Relaxed structures: GaB5N4P2

Hydrostatic pressure was applied to GaB5N4P2. The atoms and the lattice relaxed at each pressure.

GaB5N4P2 (Amm2), at 0.5 GPa, relaxed in PBE+D3(BJ) (VASP):
{"group": "Amm2", "cell": {"a": 6.625, "b": 2.823, "c": 15.147}, "sites": [["B", "2a", 0, 0, 0.3255], ["B", "2a", 0, 0, 0.6796], ["B", "2a", 0, 0, 0.9737], ["B", "2b", 0.5, 0, 0.683], ["B", "2b", 0.5, 0, 0.9973], ["Ga", "2b", 0.5, 0, 0.342], ["N", "2a", 0, 0, 0.2264], ["N", "2a", 0, 0, 0.8738], ["N", "2b", 0.5, 0, 0.46], ["N", "2b", 0.5, 0, 0.7744], ["P", "2a", 0, 0, 0.549], ["P", "2b", 0.5, 0, 0.1154]]}

GaB5N4P2 (Amm2), at 1 GPa, relaxed in PBE+D3(BJ) (VASP):
{"group": "Amm2", "cell": {"a": 6.538, "b": 2.82, "c": 15.139}, "sites": [["B", "2a", 0, 0, 0.026], ["B", "2a", 0, 0, 0.3202], ["B", "2a", 0, 0, 0.6743], ["B", "2b", 0.5, 0, 0.0029], ["B", "2b", 0.5, 0, 0.3173], ["Ga", "2b", 0.5, 0, 0.6583], ["N", "2a", 0, 0, 0.1259], ["N", "2a", 0, 0, 0.7733], ["N", "2b", 0.5, 0, 0.2259], ["N", "2b", 0.5, 0, 0.5403], ["P", "2a", 0, 0, 0.4507], ["P", "2b", 0.5, 0, 0.8849]]}

GaB5N4P2 (Amm2), at 1.5 GPa, relaxed in PBE+D3(BJ) (VASP):
{"group": "Amm2", "cell": {"a": 6.458, "b": 2.818, "c": 15.133}, "sites": [["B", "2a", 0, 0, 0.326], ["B", "2a", 0, 0, 0.6801], ["B", "2a", 0, 0, 0.9744], ["B", "2b", 0.5, 0, 0.6824], ["B", "2b", 0.5, 0, 0.9967], ["Ga", "2b", 0.5, 0, 0.3415], ["N", "2a", 0, 0, 0.227], ["N", "2a", 0, 0, 0.8744], ["N", "2b", 0.5, 0, 0.4594], ["N", "2b", 0.5, 0, 0.7737], ["P", "2a", 0, 0, 0.5496], ["P", "2b", 0.5, 0, 0.1148]]}

GaB5N4P2 (Amm2), at 2 GPa, relaxed in PBE+D3(BJ) (VASP):
{"group": "Amm2", "cell": {"a": 6.383, "b": 2.815, "c": 15.128}, "sites": [["B", "2a", 0, 0, 0.3264], ["B", "2a", 0, 0, 0.6805], ["B", "2a", 0, 0, 0.9748], ["B", "2b", 0.5, 0, 0.682], ["B", "2b", 0.5, 0, 0.9962], ["Ga", "2b", 0.5, 0, 0.3411], ["N", "2a", 0, 0, 0.2274], ["N", "2a", 0, 0, 0.8748], ["N", "2b", 0.5, 0, 0.459], ["N", "2b", 0.5, 0, 0.7733], ["P", "2a", 0, 0, 0.5501], ["P", "2b", 0.5, 0, 0.1143]]}
